Crystal record: BaGa2HfO6 (R-3)

This crystal was derived from BaB2HfO6 (R-3) by replacing B by Ga.

We optimised the atoms and lattice with plane-wave r2SCAN in VASP, keeping the symmetry. For comparison we relaxed it with the hybrid HSE06 (VASP) and PBEsol (VASP).

Computing times, on virtual CPUs of a shared Intel Xeon server
Method | k-points | One run
r2SCAN (VASP) | 6×6×6 | 3.7 min on 2 CPUs
PBEsol (VASP) | 6×6×6 | 3.2 min on 1 CPU
rSCAN (VASP) | 6×6×6 | 2.8 min on 4 CPUs
LC-ωPBE (VASP) | 3×3×3 | 7.9 min on 16 CPUs
HSE06 (VASP) | 3×3×3 | 6.1 min on 16 CPUs
One run is the wall time to compute the 10-atom cell from scratch, at fixed geometry with those k-points, plus any analysis of its bands, orbitals and charges, which differs between methods. Semilocal runs correct the energies, forces and stresses of LC-ωPBE (VASP) and HSE06 (VASP) for a coarse k-mesh, and a single run's time leaves them out.

An atom moved by 1.1 Å as the cell relaxed, so its bonds may not be those that it was built with. The HSE06 k-mesh is coarse, which can put its gap about 0.05 eV off.

The crystal is trigonal (R-3). Its primitive cell in extended XYZ format, in Å:
10
Lattice="-5.2523 0 0 2.6262 -4.5487 0 2.6262 1.5162 6.2971" pbc="T T T"
Ga 0 -3.032 2.969
Ga 0 0 3.328
O -3.553 0.029 2.1
O 3.553 -3.062 4.198
O -0.825 -1.486 2.1
O 0.825 -1.546 4.198
O 1.751 -3.091 2.1
O -1.751 0.059 4.198
Ba 0 0 0
Hf 2.626 -1.516 3.149

Hf has 6 O at 2.08 Å.

At 0 K, PBEsol finds no imaginary vibration at the zone centre.

Property | r2SCAN | HSE06 | PBEsol
Band gap (eV) | 4.06 | 5.13 | 3.50
Formation energy (eV/atom) | −2.806 | −2.672 | −2.630
Volume per atom (Å³) | 15.04 | 14.98 | 14.86
Mean static permittivity | n/a | n/a | 18.0
Bulk modulus (GPa) | 111 | n/a | 108
Harmonic-mean electron mass (m_e) | 0.425 | 0.423 | 0.403

In r2SCAN the gap is indirect; the valence edge is mainly O p; the conduction edge is mainly Ga s and O s. LC-ωPBE typically makes a semiconductor's gap 4.5 eV too wide. The hybrid LC-ωPBE in the program VASP disagrees on the band gap, giving 10.61 eV. mBEEF in the program VASP has no result, as its relaxation didn't settle in 14 steps.